Orthorhombic B4PAsSb2 from first principles

B4PAsSb2 was built from Ga4PAsSb2 (Amm2; itself made from GaP by substitution) by replacing Ga by B.

How was it computed?
Our DFT code relaxed the cell in r2SCAN, with our DFT code's soft PAW datasets, plane waves to 500 eV, Gaussian smearing of 0.02 eV. That geometry also served for the hybrid HSE06 (VASP).

Computing times, on virtual CPUs of a shared AMD EPYC server
Method | k-points | One run
r2SCAN (our DFT code) | 8×5×5 | 32 s on 1 CPU
mBJ (VASP) | 8×5×5 | not given
TASK (VASP) | 8×5×5 | not given
r2SCANh (VASP) | 4×3×3 | not given
HSE06 (VASP) | 4×3×3 | not given
One run is the wall time to compute the 8-atom cell from scratch, at fixed geometry with those k-points, plus any analysis of its bands, orbitals and charges, which differs between methods.

Spin-orbit coupling is left out of the properties listed below, though the crystal holds Sb. The formation energy's elemental references include orthorhombic P. For the thermal conductivity, force constants were fitted to randomly displaced supercells, with k-meshes of their own, for the phonons' Boltzmann equation with three-phonon, four-phonon and isotope scattering. The crystal is perfect, ordered and at its 0 K volume, and conduction and scattering by electrons are left out. With r2SCAN or PBEsol, half of about 90 measured crystals came within a fifth and nine in ten within a factor of 2, not counting the softest and most anharmonic, for which no value is given. A random alloy can conduct several times less than an ordered one, and tens of times less if its masses differ widely. A learned potential lacks long-range dipole forces, and is typically 10 to 25% from DFT.

What does the calculation predict?
Method | Band gap (eV) | Formation energy (eV/atom) | Volume per atom (Å³) | Mean lattice thermal conductivity at 300 K (W/(m K))
r2SCAN | 0.81 | 0.118 | 15.24 | 162.4
HSE06 | 1.31 | n/a | n/a | n/a

In r2SCAN the gap is nearly direct; the valence edge is mainly B p and Sb p.

What is known of its stability?
At 0 K, r2SCAN finds no imaginary vibration at the zone centre. In r2SCAN it is unstable against its elements.

Where are the atoms?
data_B4PAsSb2
_symmetry_space_group_name_H-M 'Amm2'
_symmetry_Int_Tables_number 38
_cell_length_a 3.496
_cell_length_b 6.993
_cell_length_c 9.972
_cell_angle_alpha 90
_cell_angle_beta 90
_cell_angle_gamma 90
loop_
_atom_site_label
_atom_site_fract_x
_atom_site_fract_y
_atom_site_fract_z
P1 0 0 0.3743
B1 0 0.2419 0.2634
B2 0.5 0 0.4837
B3 0.5 0 0.9897
As1 0 0 0.8754
Sb1 0.5 0.2493 0.1251